Relaxed structures: ZrTaC2

One point defect at a time was put into strained ZrTaC2: C vacancy (next to 2 Ta and 4 Zr); C vacancy (next to 4 Ta and 2 Zr); O interstitial. The perfect cell has 32 atoms. Its lattice was held, and the atoms relaxed.

A neutral C vacancy (next to 2 Ta and 4 Zr) in ZrTaC2 (P4/mmm), under -1.6% of biaxial strain in the (001) plane, 32-atom cell, relaxed in PBE (VASP):
{"group": "I4/mmm", "cell": {"a": 9.03, "c": 9.194}, "sites": [["C", "2b", 0, 0, 0.5], ["C", "4c", 0, 0.5, 0], ["C", "8h", 0.2483, 0.2483, 0], ["C", "16n", 0, 0.2485, 0.2496], ["Ta", "4d", 0, 0.5, 0.25], ["Ta", "4e", 0, 0, 0.2671], ["Ta", "8f", 0.25, 0.25, 0.25], ["Zr", "8i", 0, 0.2528, 0], ["Zr", "8j", 0, 0.2517, 0.5]]}

A neutral C vacancy (next to 4 Ta and 2 Zr) in ZrTaC2 (P4/mmm), under -1.6% of biaxial strain in the (001) plane, 32-atom cell, relaxed in PBE (VASP):
{"group": "I4/mmm", "cell": {"a": 9.03, "c": 9.194}, "sites": [["C", "2b", 0, 0, 0.5], ["C", "4c", 0, 0.5, 0], ["C", "8h", 0.2485, 0.2485, 0], ["C", "16n", 0, 0.249, 0.2469], ["Ta", "8i", 0, 0.2637, 0], ["Ta", "8j", 0, 0.2484, 0.5], ["Zr", "4d", 0, 0.5, 0.25], ["Zr", "4e", 0, 0, 0.254], ["Zr", "8f", 0.25, 0.25, 0.25]]}

A neutral O interstitial in ZrTaC2 (P4/mmm), under -1.6% of biaxial strain in the (001) plane, 32-atom cell, relaxed in PBE (VASP):
33
Lattice="0 6.3854 4.5972 0 -6.3854 4.5972 6.3854 0 4.5972" pbc="T T T"
C 0.005 -0.03 2.318
C 3.193 -0.018 2.317
C 0.018 3.183 2.317
Zr 1.572 1.544 2.359
C 1.61 -4.789 4.61
Ta 0.051 -3.181 4.625
C 1.566 -1.587 4.571
Ta 0.002 0.014 4.628
Ta 3.193 -0.048 4.59
Ta 6.384 0.014 4.628
C 1.587 1.57 4.619
C 4.799 1.57 4.619
C 1.577 4.782 4.636
Ta 3.193 3.145 4.697
O 3.193 -2.537 6.158
C 6.367 -3.202 6.914
C 3.193 -0.007 6.934
Zr 1.578 1.558 6.878
Zr 4.808 1.558 6.878
C 3.193 3.17 6.859
Zr 1.583 4.783 6.889
Zr 4.814 -4.841 6.956
Zr 1.556 -1.586 6.988
Zr 4.83 -1.586 6.988
C 3.193 -3.338 7.252
Ta 3.193 3.076 8.909
C 4.809 -1.604 9.233
Ta 3.193 0 9.206
C 4.775 1.596 9.207
Ta 6.335 3.205 9.222
C 4.819 4.798 9.168
Zr 4.802 -1.603 11.486
C 6.381 -0.03 11.512
